Crystal record: Co3V4O6F6 (C2)

The starting structure is that of Zn3Sb4O6F6 (I-43m), with Zn replaced by Co, and Sb replaced by V.

Method
VASP relaxed the atoms and the lattice in PBE+U, with PBE PAW potentials (O, F, V_pv, Co), a 520 eV cutoff, Gaussian smearing of 0.05 eV, U = 3.25 eV on V d, U = 3.32 eV on Co d and 4×4×4 k-points along the computed cell's own vectors. r2SCAN was run once at that geometry, with no U, from the same starting spins. The spins are collinear and spin–orbit coupling is left out, so no moment has an orbital part. An atom's moment is the part within a sphere round it, so the atoms' moments needn't add up to the cell's. In a test, such moments on V to Ni lay typically 0.2 to 0.4 μB from measured ordered moments. In a test, a search of spin orders like the one below ended with antiparallel spins for three in four known antiferromagnets, and with parallel ones for seven in eight ferromagnets.

Computing times, on virtual CPUs of a shared Intel Xeon server
Method | k-points | Work | Runs | Total CPU time
PBE+U (VASP) | 4×4×4 | 1 cell of 19 atoms, relaxed | 27 | 59 h
r2SCAN (VASP) | 4×4×4 | 1 cell of 19 atoms, fixed geometry | 1 | 4.8 h
A total includes any relaxation, mostly from another method's geometry, and further runs for band edges, spin states, other properties or references, whose cells and meshes can differ.

A machine-learned potential finds that the relaxed structure, once disturbed, distorts and gains about 200 meV per atom or more. The PBE+U formation energy is against the pure elements, each relaxed by the same method but with no U on V or Co. It includes the fitted corrections of Wang et al. (2021) that the Materials Project uses: −0.687 eV for each O, −0.462 eV for each F, −1.700 eV for each V and −1.638 eV for each Co. In a test on known compounds, such values lay typically 0.05 eV per atom from measured enthalpies, and over 0.18 in one case of ten. It doesn't show whether the crystal is stable against other compounds.

Structure
The crystal is monoclinic, C2 (No. 5), with a = 10.691 Å, b = 7.795 Å, c = 8.021 Å, β = 128.4°. These and the sites are of the conventional cell, and the computed one has 19 atoms.

Element | Site | Position | Spin moment in PBE+U (μB) | Spin moment in r2SCAN (μB)
O | 4c | 0.2721, 0.9744, 0.2266 | 0.04 | 0.05
O | 2a | 0, 0.7443, 0 | 0.04 | 0.07
O | 2a | 0, 0.2464, 0 | 0.05 | 0.06
O | 4c | 0.0414, 0.9847, 0.2916 | −0.05 | −0.07
F | 4c | 0.1195, 0.5669, 0.3420 | 0.04 | 0.04
F | 4c | 0.2593, 0.5566, 0.1581 | 0.00 | 0.00
F | 2b | 0, 0.7549, 1/2 | 0.00 | 0.01
F | 2b | 0, 0.2558, 1/2 | 0.00 | 0.00
V | 4c | 0.1618, 0.8156, 0.2859 | 1.88 | 1.80
V | 4c | 0.3669, 0.5946, 0.0271 | −1.84 | −1.75
Co | 2b | 0, 0.5120, 1/2 | 2.74 | 2.69
Co | 2a | 0, 0.4990, 0 | 2.75 | 2.71
Co | 2b | 0, 0.0022, 1/2 | −2.73 | −2.68

Results
Property | Method and value
Net spin moment of the 19-atom cell | PBE+U gives 3.00 μB, r2SCAN gives 3.00 μB
Formation energy | PBE+U gives −2.172 eV/atom
Volume | PBE+U gives 13.79 Å³ per atom

In PBE+U the state given has antiparallel spins that don't cancel, and a gap at the computed k-points. Its spins started with sizes of 3 μB on V and 4 μB on Co. The crystal was first relaxed from a start with parallel spins, and two other patterns of signs were then tried at that geometry. The lower lay 105 meV per atom of Co or V below the first state, so it was relaxed in its turn and is the one given. The first had parallel spins, with a net moment of 17.00 μB for this cell. An order that wasn't tried may lie lower. The relaxation kept the symmetry of the atoms and their starting spins. Any distortions of under 0.02 Å were then averaged out. The crystal started in the space group I-43m and ended in C2. That change may belong to this one state at 0 K, and need not be seen in a sample.